Relaxed structures: Hf2CSn

One point defect at a time was put into Hf2CSn: C vacancy; Sn vacancy; Sn-on-Hf antisite. The perfect cell has 32 atoms. Its lattice was held, and the atoms relaxed.

A neutral C vacancy in Hf2CSn (P63/mmc), 32-atom cell, relaxed in r2SCAN (VASP):
{"group": "P-3m1", "cell": {"a": 6.667, "c": 14.351}, "sites": [["C", "1b", 0, 0, 0.5], ["C", "3e", 0, 0.5, 0], ["C", "3f", 0, 0.5, 0.5], ["Hf", "2d", "1/3", "2/3", 0.5838], ["Hf", "2d", "1/3", "2/3", 0.9153], ["Hf", "6i", 0.1667, 0.3334, 0.4154], ["Hf", "6i", 0.1715, 0.343, 0.086], ["Sn", "2d", "1/3", "2/3", 0.2506], ["Sn", "6i", 0.1668, 0.3336, 0.7502]]}

A neutral C vacancy in Hf2CSn (P63/mmc), 32-atom cell, relaxed in PBEsol (VASP):
{"group": "P-3m1", "cell": {"a": 6.612, "c": 14.309}, "sites": [["C", "1b", 0, 0, 0.5], ["C", "3e", 0, 0.5, 0], ["C", "3f", 0, 0.5, 0.5], ["Hf", "2d", "1/3", "2/3", 0.584], ["Hf", "2d", "1/3", "2/3", 0.9151], ["Hf", "6i", 0.1667, 0.3333, 0.4153], ["Hf", "6i", 0.1713, 0.3427, 0.086], ["Sn", "2d", "1/3", "2/3", 0.2506], ["Sn", "6i", 0.1667, 0.3335, 0.7502]]}

A neutral Sn vacancy in Hf2CSn (P63/mmc), 32-atom cell, relaxed in r2SCAN (VASP):
{"group": "P-6m2", "cell": {"a": 6.667, "c": 14.351}, "sites": [["C", "2h", "1/3", "2/3", 0.2544], ["C", "6n", 0.3345, 0.1673, 0.2512], ["Hf", "2g", 0, 0, 0.1666], ["Hf", "2i", "2/3", "1/3", 0.3354], ["Hf", "6n", 0.1644, 0.3288, 0.3358], ["Hf", "6n", 0.5, 0, 0.1668], ["Sn", "1e", "2/3", "1/3", 0], ["Sn", "3j", 0.1664, 0.3327, 0], ["Sn", "3k", 0.0021, 0.5011, 0.5]]}

A neutral Sn-on-Hf antisite in Hf2CSn (P63/mmc), 32-atom cell, relaxed in r2SCAN (VASP):
{"group": "P3m1", "cell": {"a": 6.667, "c": 14.351}, "sites": [["C", "1b", "1/3", "2/3", 0.5028], ["C", "1b", "1/3", "2/3", 0.9995], ["C", "3d", 0.3335, 0.1667, 0.5009], ["C", "3d", 0.341, 0.1705, 0.9948], ["Hf", "1a", 0, 0, 0.4155], ["Hf", "1c", "2/3", "1/3", 0.5863], ["Hf", "1c", "2/3", "1/3", 0.9113], ["Hf", "3d", 0.0005, 0.5002, 0.0834], ["Hf", "3d", 0.1663, 0.3325, 0.5854], ["Hf", "3d", 0.1667, 0.3333, 0.9139], ["Hf", "3d", 0.5002, 0.0004, 0.4183], ["Sn", "1a", 0, 0, 0.0855], ["Sn", "1a", 0, 0, 0.7497], ["Sn", "1c", "2/3", "1/3", 0.2481], ["Sn", "3d", 0.0016, 0.5008, 0.7498], ["Sn", "3d", 0.171, 0.3419, 0.2538]]}

A neutral Sn-on-Hf antisite in Hf2CSn (P63/mmc), 32-atom cell, relaxed in PBEsol (VASP):
{"group": "P3m1", "cell": {"a": 6.612, "c": 14.309}, "sites": [["C", "1b", "1/3", "2/3", 0.5025], ["C", "1b", "1/3", "2/3", 0.9994], ["C", "3d", 0.3334, 0.1667, 0.501], ["C", "3d", 0.3407, 0.1703, 0.9949], ["Hf", "1a", 0, 0, 0.4156], ["Hf", "1c", "2/3", "1/3", 0.5863], ["Hf", "1c", "2/3", "1/3", 0.9115], ["Hf", "3d", 0.0004, 0.5002, 0.0835], ["Hf", "3d", 0.1663, 0.3327, 0.5855], ["Hf", "3d", 0.1668, 0.3335, 0.9137], ["Hf", "3d", 0.5002, 0.0005, 0.418], ["Sn", "1a", 0, 0, 0.0856], ["Sn", "1a", 0, 0, 0.7497], ["Sn", "1c", "2/3", "1/3", 0.2483], ["Sn", "3d", 0.0013, 0.5007, 0.7498], ["Sn", "3d", 0.1705, 0.341, 0.2539]]}
